Relaxed structures: ScGaAlN3

Biaxial strain was applied to ScGaAlN3 in the (001) plane. Positive strain is tensile. The atoms and the rest of the lattice relaxed, so that the only stress is the imposed one.

ScGaAlN3 (I4mm), relaxed in revPBE (GPAW):
{"group": "I4mm", "cell": {"a": 3.09, "c": 12.811}, "sites": [["Al", "2a", 0, 0, 0.6689], ["Ga", "2a", 0, 0, 0.3301], ["N", "2a", 0, 0, 0.1703], ["N", "2a", 0, 0, 0.5053], ["N", "2a", 0, 0, 0.8255], ["Sc", "2a", 0, 0, 0.9999]]}

ScGaAlN3 (I4mm), relaxed in MS2 (GPAW):
{"group": "I4mm", "cell": {"a": 3.056, "c": 12.651}, "sites": [["Al", "2a", 0, 0, 0.6691], ["Ga", "2a", 0, 0, 0.3305], ["N", "2a", 0, 0, 0.1706], ["N", "2a", 0, 0, 0.505], ["N", "2a", 0, 0, 0.8254], ["Sc", "2a", 0, 0, 0.9994]]}

ScGaAlN3 (I4mm), -1% biaxial strain in the (001) plane, relaxed in PBEsol (VASP):
{"group": "I4mm", "cell": {"a": 3.018, "c": 12.728}, "sites": [["Al", "2a", 0, 0, 0.6685], ["Ga", "2a", 0, 0, 0.329], ["N", "2a", 0, 0, 0.1712], ["N", "2a", 0, 0, 0.5061], ["N", "2a", 0, 0, 0.8259], ["Sc", "2a", 0, 0, 0.9994]]}

ScGaAlN3 (I4mm), -1% biaxial strain in the (001) plane, relaxed in revPBE (GPAW):
{"group": "I4mm", "cell": {"a": 3.059, "c": 12.925}, "sites": [["Al", "2a", 0, 0, 0.6689], ["Ga", "2a", 0, 0, 0.3295], ["N", "2a", 0, 0, 0.1702], ["N", "2a", 0, 0, 0.5057], ["N", "2a", 0, 0, 0.8257], ["Sc", "2a", 0, 0, 0]]}

ScGaAlN3 (I4mm), -1% biaxial strain in the (001) plane, relaxed in MS2 (GPAW):
{"group": "I4mm", "cell": {"a": 3.026, "c": 12.748}, "sites": [["Al", "2a", 0, 0, 0.6692], ["Ga", "2a", 0, 0, 0.33], ["N", "2a", 0, 0, 0.1706], ["N", "2a", 0, 0, 0.5053], ["N", "2a", 0, 0, 0.8255], ["Sc", "2a", 0, 0, 0.9994]]}

ScGaAlN3 (I4mm), -1% biaxial strain in the (001) plane, relaxed in LDA (CP2K):
{"group": "I4mm", "cell": {"a": 2.994, "c": 12.613}, "sites": [["Al", "2a", 0, 0, 0.6682], ["Ga", "2a", 0, 0, 0.3296], ["N", "2a", 0, 0, 0.1709], ["N", "2a", 0, 0, 0.5061], ["N", "2a", 0, 0, 0.8257], ["Sc", "2a", 0, 0, 0.9994]]}

ScGaAlN3 (I4mm), -2% biaxial strain in the (001) plane, relaxed in PBEsol (VASP):
{"group": "I4mm", "cell": {"a": 2.987, "c": 12.851}, "sites": [["Al", "2a", 0, 0, 0.6684], ["Ga", "2a", 0, 0, 0.328], ["N", "2a", 0, 0, 0.1712], ["N", "2a", 0, 0, 0.507], ["N", "2a", 0, 0, 0.8261], ["Sc", "2a", 0, 0, 0.9993]]}

ScGaAlN3 (I4mm), -2% biaxial strain in the (001) plane, relaxed in revPBE (GPAW):
{"group": "I4mm", "cell": {"a": 3.028, "c": 13.043}, "sites": [["Al", "2a", 0, 0, 0.6689], ["Ga", "2a", 0, 0, 0.3288], ["N", "2a", 0, 0, 0.1702], ["N", "2a", 0, 0, 0.5062], ["N", "2a", 0, 0, 0.8259], ["Sc", "2a", 0, 0, 0]]}

ScGaAlN3 (I4mm), -2% biaxial strain in the (001) plane, relaxed in MS2 (GPAW):
{"group": "I4mm", "cell": {"a": 2.995, "c": 12.853}, "sites": [["Al", "2a", 0, 0, 0.6692], ["Ga", "2a", 0, 0, 0.3295], ["N", "2a", 0, 0, 0.1705], ["N", "2a", 0, 0, 0.5056], ["N", "2a", 0, 0, 0.8258], ["Sc", "2a", 0, 0, 0.9994]]}

ScGaAlN3 (I4mm), -2% biaxial strain in the (001) plane, relaxed in LDA (CP2K):
{"group": "I4mm", "cell": {"a": 2.964, "c": 12.731}, "sites": [["Al", "2a", 0, 0, 0.6681], ["Ga", "2a", 0, 0, 0.3287], ["N", "2a", 0, 0, 0.1709], ["N", "2a", 0, 0, 0.507], ["N", "2a", 0, 0, 0.826], ["Sc", "2a", 0, 0, 0.9994]]}

ScGaAlN3 (I4mm), -3% biaxial strain in the (001) plane, relaxed in PBEsol (VASP):
{"group": "I4mm", "cell": {"a": 2.957, "c": 12.997}, "sites": [["Al", "2a", 0, 0, 0.6678], ["Ga", "2a", 0, 0, 0.3264], ["N", "2a", 0, 0, 0.1713], ["N", "2a", 0, 0, 0.5088], ["N", "2a", 0, 0, 0.8267], ["Sc", "2a", 0, 0, 0.9989]]}

ScGaAlN3 (I4mm), -3% biaxial strain in the (001) plane, relaxed in revPBE (GPAW):
{"group": "I4mm", "cell": {"a": 2.997, "c": 13.175}, "sites": [["Al", "2a", 0, 0, 0.6684], ["Ga", "2a", 0, 0, 0.3276], ["N", "2a", 0, 0, 0.1703], ["N", "2a", 0, 0, 0.5074], ["N", "2a", 0, 0, 0.8263], ["Sc", "2a", 0, 0, 0.9999]]}

ScGaAlN3 (I4mm), -3% biaxial strain in the (001) plane, relaxed in MS2 (GPAW):
{"group": "I4mm", "cell": {"a": 2.965, "c": 12.966}, "sites": [["Al", "2a", 0, 0, 0.669], ["Ga", "2a", 0, 0, 0.3287], ["N", "2a", 0, 0, 0.1705], ["N", "2a", 0, 0, 0.5064], ["N", "2a", 0, 0, 0.8261], ["Sc", "2a", 0, 0, 0.9994]]}

ScGaAlN3 (I4mm), -3% biaxial strain in the (001) plane, relaxed in LDA (CP2K):
{"group": "I4mm", "cell": {"a": 2.934, "c": 12.869}, "sites": [["Al", "2a", 0, 0, 0.6676], ["Ga", "2a", 0, 0, 0.3273], ["N", "2a", 0, 0, 0.171], ["N", "2a", 0, 0, 0.5085], ["N", "2a", 0, 0, 0.8266], ["Sc", "2a", 0, 0, 0.9991]]}

ScGaAlN3 (I4mm), -3% biaxial strain in the (001) plane, other dimensions held, relaxed in PBEsol (VASP):
{"group": "I4mm", "cell": {"a": 2.957, "c": 12.615}, "sites": [["Al", "2a", 0, 0, 0.6683], ["Ga", "2a", 0, 0, 0.3295], ["N", "2a", 0, 0, 0.171], ["N", "2a", 0, 0, 0.506], ["N", "2a", 0, 0, 0.8261], ["Sc", "2a", 0, 0, 0.9991]]}

ScGaAlN3 (I4mm), -3% biaxial strain in the (001) plane, other dimensions held, relaxed in revPBE (GPAW):
{"group": "I4mm", "cell": {"a": 2.997, "c": 12.811}, "sites": [["Al", "2a", 0, 0, 0.6686], ["Ga", "2a", 0, 0, 0.3301], ["N", "2a", 0, 0, 0.17], ["N", "2a", 0, 0, 0.5056], ["N", "2a", 0, 0, 0.826], ["Sc", "2a", 0, 0, 0.9998]]}

ScGaAlN3 (I4mm), -3% biaxial strain in the (001) plane, other dimensions held, relaxed in MS2 (GPAW):
{"group": "I4mm", "cell": {"a": 2.965, "c": 12.649}, "sites": [["Al", "2a", 0, 0, 0.6689], ["Ga", "2a", 0, 0, 0.3305], ["N", "2a", 0, 0, 0.1702], ["N", "2a", 0, 0, 0.5054], ["N", "2a", 0, 0, 0.8258], ["Sc", "2a", 0, 0, 0.9993]]}

ScGaAlN3 (I4mm), -3% biaxial strain in the (001) plane, other dimensions held, relaxed in LDA (CP2K):
{"group": "I4mm", "cell": {"a": 2.934, "c": 12.504}, "sites": [["Al", "2a", 0, 0, 0.668], ["Ga", "2a", 0, 0, 0.33], ["N", "2a", 0, 0, 0.1707], ["N", "2a", 0, 0, 0.5062], ["N", "2a", 0, 0, 0.826], ["Sc", "2a", 0, 0, 0.9992]]}
